Relaxed structures: SrZn3Al

In SrZn3Al, every Sr atom was replaced by Ca or Ba. Each began in the structure of SrZn3Al, and the atoms and the lattice relaxed within its symmetry.

SrZn3Al (I4mm), relaxed in PBEsol (our DFT code):
{"group": "I4mm", "cell": {"a": 4.355, "c": 10.534}, "sites": [["Al", "2a", 0, 0, 0.375], ["Sr", "2a", 0, 0, 0.9991], ["Zn", "2a", 0, 0, 0.6184], ["Zn", "4b", 0, 0.5, 0.2455]]}

SrZn3Al (I4mm), relaxed in optPBE-vdW (VASP):
{"group": "I4mm", "cell": {"a": 4.462, "c": 10.74}, "sites": [["Al", "2a", 0, 0, 0.3739], ["Sr", "2a", 0, 0, 0.9994], ["Zn", "2a", 0, 0, 0.6156], ["Zn", "4b", 0, 0.5, 0.2473]]}

SrZn3Al (I4mm), relaxed in r2SCAN+rVV10 (our DFT code):
{"group": "I4mm", "cell": {"a": 4.376, "c": 10.556}, "sites": [["Al", "2a", 0, 0, 0.3737], ["Sr", "2a", 0, 0, 0.9995], ["Zn", "2a", 0, 0, 0.6185], ["Zn", "4b", 0, 0.5, 0.2458]]}

SrZn3Al (I4mm), relaxed in HSE06 (our DFT code):
{"group": "I4mm", "cell": {"a": 4.391, "c": 11.018}, "sites": [["Al", "2a", 0, 0, 0.3754], ["Sr", "2a", 0, 0, 0.999], ["Zn", "2a", 0, 0, 0.6146], ["Zn", "4b", 0, 0.5, 0.2472]]}

SrZn3Al (I4mm), relaxed in optB88-vdW (SIESTA):
{"group": "I4mm", "cell": {"a": 4.389, "c": 10.693}, "sites": [["Al", "2a", 0, 0, 0.3761], ["Sr", "2a", 0, 0, 0.9975], ["Zn", "2a", 0, 0, 0.6199], ["Zn", "4b", 0, 0.5, 0.245]]}

CaZn3Al (I4mm), relaxed in PBEsol (our DFT code):
{"group": "I4mm", "cell": {"a": 4.21, "c": 10.541}, "sites": [["Al", "2a", 0, 0, 0.3793], ["Ca", "2a", 0, 0, 0.0006], ["Zn", "2a", 0, 0, 0.6145], ["Zn", "4b", 0, 0.5, 0.2445]]}

CaZn3Al (I4mm), relaxed in optPBE-vdW (VASP):
{"group": "I4mm", "cell": {"a": 4.31, "c": 10.705}, "sites": [["Al", "2a", 0, 0, 0.3783], ["Ca", "2a", 0, 0, 0.0002], ["Zn", "2a", 0, 0, 0.6125], ["Zn", "4b", 0, 0.5, 0.2462]]}

CaZn3Al (I4mm), relaxed in r2SCAN+rVV10 (our DFT code):
{"group": "I4mm", "cell": {"a": 4.237, "c": 10.492}, "sites": [["Al", "2a", 0, 0, 0.378], ["Ca", "2a", 0, 0, 0.0006], ["Zn", "2a", 0, 0, 0.6151], ["Zn", "4b", 0, 0.5, 0.2449]]}

CaZn3Al (I4mm), relaxed in optB88-vdW (SIESTA):
{"group": "I4mm", "cell": {"a": 4.222, "c": 10.687}, "sites": [["Al", "2a", 0, 0, 0.3808], ["Ca", "2a", 0, 0, 0.9991], ["Zn", "2a", 0, 0, 0.6149], ["Zn", "4b", 0, 0.5, 0.2443]]}

BaZn3Al (I4mm), relaxed in PBEsol (our DFT code):
{"group": "I4mm", "cell": {"a": 4.544, "c": 10.45}, "sites": [["Al", "2a", 0, 0, 0.3702], ["Ba", "2a", 0, 0, 0.9968], ["Zn", "2a", 0, 0, 0.6221], ["Zn", "4b", 0, 0.5, 0.2472]]}

BaZn3Al (I4mm), relaxed in optPBE-vdW (VASP):
{"group": "I4mm", "cell": {"a": 4.667, "c": 10.682}, "sites": [["Al", "2a", 0, 0, 0.3689], ["Ba", "2a", 0, 0, 0.9972], ["Zn", "2a", 0, 0, 0.6188], ["Zn", "4b", 0, 0.5, 0.2492]]}

BaZn3Al (I4mm), relaxed in r2SCAN+rVV10 (our DFT code):
{"group": "I4mm", "cell": {"a": 4.561, "c": 10.592}, "sites": [["Al", "2a", 0, 0, 0.3682], ["Ba", "2a", 0, 0, 0.9975], ["Zn", "2a", 0, 0, 0.6221], ["Zn", "4b", 0, 0.5, 0.2478]]}

BaZn3Al (I4mm), relaxed in HSE06 (our DFT code):
{"group": "I4mm", "cell": {"a": 4.596, "c": 10.946}, "sites": [["Al", "2a", 0, 0, 0.3692], ["Ba", "2a", 0, 0, 0.997], ["Zn", "2a", 0, 0, 0.6187], ["Zn", "4b", 0, 0.5, 0.2493]]}

BaZn3Al (I4mm), relaxed in optB88-vdW (SIESTA):
{"group": "I4mm", "cell": {"a": 4.578, "c": 10.674}, "sites": [["Al", "2a", 0, 0, 0.3704], ["Ba", "2a", 0, 0, 0.9967], ["Zn", "2a", 0, 0, 0.6238], ["Zn", "4b", 0, 0.5, 0.2462]]}

CaZn3Al (I4mm), held on the lattice of SrZn3Al, relaxed in r2SCAN (our DFT code):
{"group": "I4mm", "cell": {"a": 4.398, "c": 10.604}, "sites": [["Al", "2a", 0, 0, 0.3758], ["Ca", "2a", 0, 0, 0.0004], ["Zn", "2a", 0, 0, 0.6167], ["Zn", "4b", 0, 0.5, 0.2453]]}

CaZn3Al (I4mm), held on the lattice of SrZn3Al, relaxed in PBEsol (our DFT code):
{"group": "I4mm", "cell": {"a": 4.355, "c": 10.534}, "sites": [["Al", "2a", 0, 0, 0.3771], ["Ca", "2a", 0, 0, 0.9999], ["Zn", "2a", 0, 0, 0.6169], ["Zn", "4b", 0, 0.5, 0.2448]]}

CaZn3Al (I4mm), held on the lattice of SrZn3Al, relaxed in optPBE-vdW (VASP):
{"group": "I4mm", "cell": {"a": 4.463, "c": 10.74}, "sites": [["Al", "2a", 0, 0, 0.3761], ["Ca", "2a", 0, 0, 0], ["Zn", "2a", 0, 0, 0.6141], ["Zn", "4b", 0, 0.5, 0.2466]]}

CaZn3Al (I4mm), held on the lattice of SrZn3Al, relaxed in r2SCAN+rVV10 (our DFT code):
{"group": "I4mm", "cell": {"a": 4.377, "c": 10.556}, "sites": [["Al", "2a", 0, 0, 0.3761], ["Ca", "2a", 0, 0, 0.0004], ["Zn", "2a", 0, 0, 0.6168], ["Zn", "4b", 0, 0.5, 0.245]]}

CaZn3Al (I4mm), held on the lattice of SrZn3Al, relaxed in HSE06 (our DFT code):
{"group": "I4mm", "cell": {"a": 4.392, "c": 11.012}, "sites": [["Al", "2a", 0, 0, 0.3783], ["Ca", "2a", 0, 0, 0.9992], ["Zn", "2a", 0, 0, 0.6124], ["Zn", "4b", 0, 0.5, 0.2468]]}

CaZn3Al (I4mm), held on the lattice of SrZn3Al, relaxed in optB88-vdW (SIESTA):
{"group": "I4mm", "cell": {"a": 4.389, "c": 10.692}, "sites": [["Al", "2a", 0, 0, 0.3781], ["Ca", "2a", 0, 0, 0.0001], ["Zn", "2a", 0, 0, 0.617], ["Zn", "4b", 0, 0.5, 0.2441]]}
